Relaxed structures: BaCuPS4

Biaxial strain was applied to BaCuPS4 in the (001) plane. Positive strain is tensile. Indices refer to the conventional cell of the ordered crystal (I-4). The atoms and the rest of the lattice relaxed, so that the only stress is the imposed one.

BaCuPS4 (I-4), relaxed in HSE06 (VASP):
{"group": "I-4", "cell": {"a": 6.804, "c": 8.089}, "sites": [["Ba", "2a", 0, 0, 0], ["Cu", "2b", 0, 0, 0.5], ["P", "2d", 0, 0.5, 0.75], ["S", "8g", 0.1349, 0.7279, 0.6293]]}

BaCuPS4 (I-4), relaxed in PBEsol (Quantum ESPRESSO):
{"group": "I-4", "cell": {"a": 6.765, "c": 7.713}, "sites": [["Ba", "2a", 0, 0, 0], ["Cu", "2b", 0, 0, 0.5], ["P", "2d", 0, 0.5, 0.75], ["S", "8g", 0.139, 0.738, 0.6313]]}

BaCuPS4 (I-4), +1.5% biaxial strain in the (001) plane, relaxed in HSE06 (VASP):
{"group": "I-4", "cell": {"a": 6.906, "c": 7.862}, "sites": [["Ba", "2a", 0, 0, 0], ["Cu", "2b", 0, 0, 0.5], ["P", "2d", 0, 0.5, 0.75], ["S", "8g", 0.1323, 0.7244, 0.6246]]}

BaCuPS4 (I-4), +1.5% biaxial strain in the (001) plane, relaxed in PBEsol (Quantum ESPRESSO):
{"group": "I-4", "cell": {"a": 6.866, "c": 7.501}, "sites": [["Ba", "2a", 0, 0, 0], ["Cu", "2b", 0, 0, 0.5], ["P", "2d", 0, 0.5, 0.75], ["S", "8g", 0.1359, 0.7342, 0.626]]}

BaCuPS4 (I-4), +1.5% biaxial strain in the (001) plane, relaxed in r2SCAN (VASP):
{"group": "I-4", "cell": {"a": 6.906, "c": 7.704}, "sites": [["Ba", "2a", 0, 0, 0], ["Cu", "2b", 0, 0, 0.5], ["P", "2d", 0, 0.5, 0.75], ["S", "8g", 0.1317, 0.7289, 0.6239]]}

BaCuPS4 (I-4), +3% biaxial strain in the (001) plane, relaxed in HSE06 (VASP):
{"group": "I-4", "cell": {"a": 7.008, "c": 7.634}, "sites": [["Ba", "2a", 0, 0, 0], ["Cu", "2b", 0, 0, 0.5], ["P", "2d", 0, 0.5, 0.75], ["S", "8g", 0.1296, 0.7211, 0.6196]]}

BaCuPS4 (I-4), +3% biaxial strain in the (001) plane, relaxed in PBEsol (Quantum ESPRESSO):
{"group": "I-4", "cell": {"a": 6.968, "c": 7.3}, "sites": [["Ba", "2a", 0, 0, 0], ["Cu", "2b", 0, 0, 0.5], ["P", "2d", 0, 0.5, 0.75], ["S", "8g", 0.1326, 0.7303, 0.6201]]}

BaCuPS4 (I-4), +3% biaxial strain in the (001) plane, relaxed in r2SCAN (VASP):
{"group": "I-4", "cell": {"a": 7.009, "c": 7.491}, "sites": [["Ba", "2a", 0, 0, 0], ["Cu", "2b", 0, 0, 0.5], ["P", "2d", 0, 0.5, 0.75], ["S", "8g", 0.1287, 0.7253, 0.6184]]}

BaCuPS4 (I-4), +4.5% biaxial strain in the (001) plane, relaxed in HSE06 (VASP):
{"group": "I-4", "cell": {"a": 7.11, "c": 7.432}, "sites": [["Ba", "2a", 0, 0, 0], ["Cu", "2b", 0, 0, 0.5], ["P", "2d", 0, 0.5, 0.75], ["S", "8g", 0.1267, 0.718, 0.6147]]}

BaCuPS4 (I-4), +4.5% biaxial strain in the (001) plane, relaxed in PBEsol (Quantum ESPRESSO):
{"group": "I-4", "cell": {"a": 7.069, "c": 7.112}, "sites": [["Ba", "2a", 0, 0, 0], ["Cu", "2b", 0, 0, 0.5], ["P", "2d", 0, 0.5, 0.75], ["S", "8g", 0.1291, 0.7269, 0.6143]]}

BaCuPS4 (I-4), +4.5% biaxial strain in the (001) plane, relaxed in r2SCAN (VASP):
{"group": "I-4", "cell": {"a": 7.111, "c": 7.29}, "sites": [["Ba", "2a", 0, 0, 0], ["Cu", "2b", 0, 0, 0.5], ["P", "2d", 0, 0.5, 0.75], ["S", "8g", 0.1256, 0.722, 0.6129]]}
